Relaxed structures: Hf2PtSe3Te3

One point defect at a time was put into a sheet of Hf2PtSe3Te3: Hf vacancy (next to 3 Se and 3 Te); Te vacancy (site 1 of 3). The perfect cell has 27 atoms. Its lattice was held, and the atoms relaxed.

A sheet of Hf2PtSe3Te3, relaxed in r2SCAN:
27
Lattice="8.5225 7.6406 0 -10.802 3.7854 0 0 0 16.4645" pbc="T T F"
Te -8.687 4.207 6.491
Te 1.355 4.231 6.491
Te 0.595 8.039 6.491
Te -4.843 2.994 6.773
Te -5.603 6.803 6.773
Te 4.439 6.826 6.773
Se -1.497 1.682 6.894
Se -2.257 5.49 6.894
Se -3.016 9.299 6.894
Pt -3.533 1.275 8.38
Hf 2.793 2.537 8.355
Hf -0.844 3.792 8.375
Pt -4.293 5.084 8.38
Hf 2.033 6.346 8.355
Hf -1.603 7.601 8.375
Hf 8.439 7.624 8.375
Pt -5.053 8.893 8.38
Hf 1.273 10.155 8.355
Se -6.437 4.656 9.722
Se 3.605 4.679 9.722
Se 2.845 8.488 9.722
Se 0.705 2.121 9.875
Se -0.055 5.929 9.875
Se -0.815 9.738 9.875
Te -3.059 3.35 10.083
Te -3.819 7.159 10.083
Te 6.223 7.182 10.083

A sheet of Hf2PtSe3Te3, relaxed in PBEsol:
27
Lattice="8.2199 7.4881 0 -10.464 3.7607 0 0 0 16.4645" pbc="T T F"
Te -8.415 4.169 6.448
Te 1.301 4.158 6.448
Te 0.553 7.908 6.448
Se -1.381 1.674 6.774
Te -4.654 2.97 6.831
Se -2.129 5.423 6.774
Te -5.402 6.72 6.831
Te 4.314 6.709 6.831
Se -2.877 9.173 6.774
Hf 2.595 2.467 8.341
Hf 1.847 6.217 8.341
Hf 1.099 9.966 8.341
Pt -3.294 1.292 8.406
Hf -0.955 3.708 8.37
Pt -4.042 5.042 8.406
Hf 8.013 7.447 8.37
Hf -1.703 7.458 8.37
Pt -4.79 8.791 8.406
Se -6.214 4.609 9.671
Se 3.502 4.598 9.671
Se 2.754 8.347 9.671
Se 0.61 2.071 9.907
Se -0.138 5.821 9.907
Se -0.886 9.57 9.907
Te -2.962 3.308 10.201
Te 6.006 7.046 10.201
Te -3.71 7.057 10.201

A neutral Hf vacancy (next to 3 Se and 3 Te) in a sheet of Hf2PtSe3Te3, 27-atom cell, relaxed in r2SCAN:
26
Lattice="8.5225 7.6406 0 -10.802 3.7854 0 0 0 16.4645" pbc="T T F"
Te -8.376 4.209 6.512
Te 1.643 4.349 6.512
Te 0.68 8.056 6.526
Te -4.91 2.957 6.728
Te 4.363 6.834 6.728
Se -1.473 1.686 6.786
Te -6.213 6.681 6.824
Se -2.399 5.451 6.931
Se -3.163 9.281 6.931
Hf 0.111 0.103 8.281
Pt -3.507 1.28 8.312
Hf -0.618 3.756 8.281
Hf -1.602 7.601 8.258
Pt -4.549 5.039 8.381
Pt 5.496 5.05 8.381
Hf -7.098 2.591 8.564
Hf 2.202 6.333 8.564
Se 0.555 2.091 9.833
Se -0.078 5.946 9.82
Se 2.996 8.518 9.849
Se -0.83 9.714 9.82
Te -3.003 3.417 9.895
Se -6.456 4.602 9.943
Se 3.567 4.722 9.943
Te 6.301 7.141 9.895
Te -3.954 7.132 9.966

A neutral Hf vacancy (next to 3 Se and 3 Te) in a sheet of Hf2PtSe3Te3, 27-atom cell, relaxed in PBEsol:
26
Lattice="8.2199 7.4881 0 -10.464 3.7607 0 0 0 16.4645" pbc="T T F"
Te -8.107 4.14 6.472
Te 1.574 4.304 6.472
Te 0.714 7.94 6.531
Se -1.377 1.675 6.733
Te -4.746 2.922 6.691
Te 4.21 6.718 6.691
Te -6.094 6.582 6.802
Se -2.349 5.345 6.914
Se -3.11 9.161 6.914
Hf -1.544 7.49 8.234
Hf 0.117 0.113 8.294
Pt -3.359 1.279 8.299
Hf -0.597 3.69 8.294
Pt 5.252 4.937 8.375
Pt -4.467 4.966 8.375
Hf -6.836 2.613 8.584
Hf 2.162 6.201 8.584
Se -0.102 5.866 9.849
Se -0.835 9.542 9.849
Se 0.534 2.056 9.886
Te -2.932 3.392 9.917
Te 6.066 6.98 9.917
Se 2.893 8.375 9.893
Se 3.376 4.506 9.967
Se -6.365 4.645 9.967
Te -3.867 7.026 9.96

A neutral Te vacancy (site 1 of 3) in a sheet of Hf2PtSe3Te3, 27-atom cell, relaxed in r2SCAN:
26
Lattice="8.5225 7.6406 0 -10.802 3.7854 0 0 0 16.4645" pbc="T T F"
Te 1.356 4.173 6.525
Te -8.708 4.261 6.525
Te 0.637 8.048 6.509
Te -4.872 3.124 6.774
Se -2.26 5.512 6.798
Te 4.462 6.695 6.774
Se -3.011 9.278 6.798
Se -1.638 1.653 6.973
Hf -0.885 3.884 8.323
Pt 4.788 8.876 8.339
Hf -2.367 11.308 8.323
Hf 2.702 2.519 8.441
Pt -4.121 5.086 8.413
Hf 2.055 6.388 8.363
Hf -1.753 7.571 8.358
Pt -4.893 8.956 8.413
Hf 1.31 10.124 8.363
Se -6.307 4.713 9.591
Se 3.747 4.678 9.591
Se -0.109 5.895 9.846
Se 2.712 8.462 9.84
Se -0.878 9.749 9.846
Se 0.741 2.128 9.883
Te -3.805 7.161 10.135
Te -2.86 2.902 10.255
Te 6.235 7.672 10.255

A neutral Te vacancy (site 1 of 3) in a sheet of Hf2PtSe3Te3, 27-atom cell, relaxed in PBEsol:
26
Lattice="8.2199 7.4881 0 -10.464 3.7607 0 0 0 16.4645" pbc="T T F"
Te 1.325 4.105 6.508
Te -8.414 4.228 6.508
Te 0.623 7.922 6.498
Se -2.163 5.456 6.698
Se -2.896 9.13 6.698
Te -4.732 3.13 6.77
Te 4.303 6.531 6.77
Se -1.642 1.622 6.957
Hf -0.892 3.845 8.3
Hf -1.745 7.449 8.329
Hf -2.34 11.106 8.3
Hf 2.618 2.472 8.433
Pt -3.91 5.045 8.422
Hf 1.958 6.298 8.4
Pt 4.503 8.696 8.351
Pt -4.667 8.839 8.422
Hf 1.233 9.934 8.4
Se 3.647 4.605 9.621
Se -6.077 4.657 9.621
Se 0.676 2.084 9.881
Se -0.165 5.792 9.882
Se -0.922 9.586 9.882
Se 2.531 8.302 9.953
Te -2.824 2.887 10.23
Te -3.684 7.063 10.186
Te 5.972 7.488 10.23
